Computed properties of PbBe2ZnSe4 (Pm)

This crystal was modelled from PbCd2ZnSe4 (Pm; itself made from CdSe by substitution) by replacing Cd by Be.

Method
Our DFT code relaxed the cell in HSE06, with our DFT code's soft PAW datasets, plane waves to 420 eV, Gaussian smearing of 0.02 eV, and energies, forces and stresses corrected to twice the k-points along each axis by r2SCAN's change. A copy was also relaxed with r2SCAN (our DFT code).

Computing times, on virtual CPUs of a shared AMD EPYC server
Method | k-points | One run
HSE06 (our DFT code) | 3×4×3 | 87 s on 1 CPU
r2SCAN (our DFT code) | 4×6×4 | 72 s on 1 CPU
SCAN (GPAW) | 4×6×4 | not given
One run is the wall time to compute the 8-atom cell from scratch, at fixed geometry with those k-points, plus any analysis of its bands, orbitals and charges, which differs between methods. Semilocal runs correct the energies, forces and stresses of HSE06 (our DFT code) for a coarse k-mesh, and a single run's time leaves them out.

A machine-learned potential finds that this structure, once disturbed, distorts and gains at least 10 meV per atom. Spin-orbit coupling is left out of the properties listed below, though the crystal holds Pb. The HSE06 k-mesh is coarse, which can put its gap about 0.05 eV off.

Structure
The crystal is monoclinic (Pm). Its primitive cell in JSON:
{"lattice_angstrom": [[0.0, 0.8053, 6.554], [-3.8358, 0.0, 0.0], [0.0, -7.2682, 0.2128]], "species": ["Zn", "Se", "Se", "Se", "Se", "Be", "Be", "Pb"], "fractional": [[0.9881, 0.0, 0.185], [0.8365, 0.5, 0.3447], [0.3567, 0.0, 0.2202], [0.9581, 0.0, 0.804], [0.3484, 0.5, 0.6086], [0.4845, 0.5, 0.3428], [0.0113, 0.5, 0.6429], [0.5198, 0.0, 0.8518]]}

Properties
Band gap (eV): HSE06 gives 0.94, r2SCAN gives 0.60
Formation energy (eV/atom): HSE06 gives −0.647, r2SCAN gives −0.660
Volume per atom (Å³): HSE06 gives 22.92, r2SCAN gives 22.75
Harmonic-mean electron mass (m_e): r2SCAN gives 0.494

In HSE06 the gap is indirect. PBEsol in our DFT code disagrees on the band gap, giving 0.18 eV. PBEsol+D3(BJ) in the program GPAW disagrees on the band gap, giving 0.34 eV. BEEF-vdW in the program VASP has no result, as it relaxes the crystal to another structure.

Stability
At 0 K, HSE06 finds no imaginary vibration at the zone centre, though PBEsol in our DFT code finds it unstable against strain.